Crystal record: Zn5SeTe4 (I-4)

The starting structure is that of ZnTe (F-43m), with 1/5 of the Te replaced by Se in one ordered arrangement.

How was it computed?
The geometry is from PBEsol (Quantum ESPRESSO, 45 Ry cutoff) under symmetry constraints. Single-point runs followed with the hybrid HSE06@PBE (GPAW) and PBEsol+U (VASP; U = 5 eV on Zn d).

Computing times, on virtual CPUs of a shared server
Method | k-points | One run
PBEsol (Quantum ESPRESSO) | 5×5×5 | 2.6 min on 4 CPUs
PBEsol+U (VASP) | 5×5×5 | not given
HSE06@PBE (GPAW) | 3×3×3 | not given
One run is the wall time to compute the 10-atom cell from scratch, at fixed geometry with those k-points, plus any analysis of its bands, orbitals and charges, which differs between methods.

Spin-orbit coupling is left out of the properties listed below, though the crystal holds Te.

Where are the atoms?
data_Zn5SeTe4
_symmetry_space_group_name_H-M 'I-4'
_symmetry_Int_Tables_number 82
_cell_length_a 9.457
_cell_length_b 9.457
_cell_length_c 5.982
_cell_angle_alpha 90
_cell_angle_beta 90
_cell_angle_gamma 90
loop_
_atom_site_label
_atom_site_fract_x
_atom_site_fract_y
_atom_site_fract_z
Zn1 0.1913 0.4049 0.0156
Zn2 0 0 0
Se1 0 0.5 0.25
Te1 0.3995 0.2964 0.2498

What does the calculation predict?
Band gap (eV): PBEsol gives 1.20, HSE06@PBE gives 2.15, PBEsol+U gives 1.40
Formation energy (eV/atom): PBEsol gives −0.438
Volume per atom (Å³): PBEsol gives 26.75
Bulk modulus (GPa): PBEsol gives 52
Harmonic-mean electron mass (m_e): PBEsol gives 0.084, PBEsol+U gives 0.096

In PBEsol the gap is direct; the valence edge is mainly Te p; the conduction edge is mainly Zn s and Te s. The machine-learned potential PET-MAD-S 1.6 disagrees on the formation energy, giving −0.643 eV/atom.

What has been measured?
A sample of this composition has been made, with a cell that fits F-43m (Suthagar et al., 2012).

What is known of its stability?
At 0 K, PBEsol finds no imaginary vibration at the zone centre.